Computed properties of Sc6Ag5Sn (Immm)

The starting structure is a calculated one from the Alexandria database (agm006088271).

Method
We optimised the atoms and lattice with plane-wave r2SCAN in our DFT code, keeping the symmetry. We then ran the hybrid HSE06 (our DFT code) on the result. For comparison we relaxed it with PBEsol (our DFT code) and the machine-learned potential MACE-MPA-0.

Computing times, on virtual CPUs of a shared Intel Xeon server
Method | k-points | One run
r2SCAN (our DFT code) | 7×7×7 | 2.6 min on 2 CPUs
r2SCAN (VASP) | 7×7×7 | not given
PBEsol (our DFT code) | 7×7×7 | 92 s on 1 CPU
r2SCAN+D3(BJ) (our DFT code) | 7×7×7 | 2.5 min on 1 CPU
HSE06 (our DFT code) | 7×7×7 | 1.7 min on 16 CPUs
MACE-MPA-0 | n/a | under 1 s on 1 CPU
One run is the wall time to compute the 12-atom cell from scratch, at fixed geometry with those k-points, plus any analysis of its bands, orbitals and charges, which differs between methods.

HSE06 tends to make a metal's bands too wide and its moments too large, so a GGA is often nearer to measurement. The density of states is a broadened average over interpolated bands, and can be 20% or more from the value at the Fermi level itself.

Structure
The crystal is orthorhombic (Immm). Its primitive cell in POSCAR format:
Sc6Ag5Sn
1.0
-4.8619 0 0
0 6.8851 0
2.431 -3.4426 -7.3093
Sc Ag Sn
6 5 1
Direct
0 0.2418 0
0 0.7582 0
0.6697 0.9242 0.3395
0.3303 0.0758 0.6605
0.6697 0.4153 0.3395
0.3303 0.5847 0.6605
0.5 0 0
0.8346 0.8346 0.6692
0.1654 0.1654 0.3308
0.1678 0.6678 0.3356
0.8322 0.3322 0.6644
0.5 0.5 0

Stability
At 0 K, PBEsol finds no imaginary vibration at the zone centre.

Properties
Formation energy (eV/atom): r2SCAN gives −0.367, PBEsol gives −0.384, MACE-MPA-0 gives −0.354
Volume per atom (Å³): r2SCAN gives 20.39, PBEsol gives 19.78, MACE-MPA-0 gives 20.68
Bulk modulus (GPa): PBEsol gives 90, MACE-MPA-0 gives 68
Density of states within 0.4 eV of E_F (states/eV per atom): r2SCAN gives 0.85, HSE06 gives 0.57, PBEsol gives 1.00
Shear modulus (GPa): PBEsol gives 32, MACE-MPA-0 gives 28
Debye temperature from elasticity (K): PBEsol gives 273, MACE-MPA-0 gives 257

It has no band gap in r2SCAN, and the states at the Fermi level are mainly Sc d. It has none in HSE06 either.